Relaxed structures: Ge2STe

A uniaxial stress strained Ge2STe along [010]. Positive strain is tensile. Indices refer to the conventional cell of the ordered crystal (Cm). On the hexagonal axes of the simpler crystal in which S and Ge aren't told apart, [010] is of the type <11-20>. The atoms and the rest of the lattice relaxed, so that the only stress is the imposed one.

Ge2STe (Cm), -1.5% uniaxial strain along [010], relaxed in PBEsol (VASP):
{"group": "Cm", "cell": {"a": 7.153, "b": 3.922, "c": 6.825, "beta": 108.76}, "sites": [["Ge", "2a", 0.013, 0, 0.027], ["Ge", "2a", 0.4983, 0, 0.4733], ["S", "2a", 0.2055, 0.5, 0.2377], ["Te", "2a", 0.2202, 0, 0.7409]]}

Ge2STe (Cm), -3% uniaxial strain along [010], relaxed in PBEsol (VASP):
{"group": "Cm", "cell": {"a": 7.177, "b": 3.862, "c": 6.851, "beta": 108.19}, "sites": [["Ge", "2a", 0.0137, 0, 0.0278], ["Ge", "2a", 0.4983, 0, 0.475], ["S", "2a", 0.2051, 0.5, 0.2363], ["Te", "2a", 0.2199, 0, 0.7398]]}

Ge2STe (Cm), -4.5% uniaxial strain along [010], relaxed in PBEsol (VASP):
{"group": "Cm", "cell": {"a": 7.202, "b": 3.802, "c": 6.882, "beta": 107.55}, "sites": [["Ge", "2a", 0.0143, 0, 0.0289], ["Ge", "2a", 0.4984, 0, 0.4771], ["S", "2a", 0.2047, 0.5, 0.2346], ["Te", "2a", 0.2196, 0, 0.7385]]}

Ge2STe (Cm), -4.5% uniaxial strain along [010], other dimensions held, relaxed in PBEsol (VASP):
{"group": "Cm", "cell": {"a": 7.129, "b": 3.802, "c": 6.801, "beta": 109.29}, "sites": [["Ge", "2a", 0.0124, 0, 0.0253], ["Ge", "2a", 0.4932, 0, 0.4703], ["S", "2a", 0.2095, 0.5, 0.2411], ["Te", "2a", 0.2218, 0, 0.7423]]}
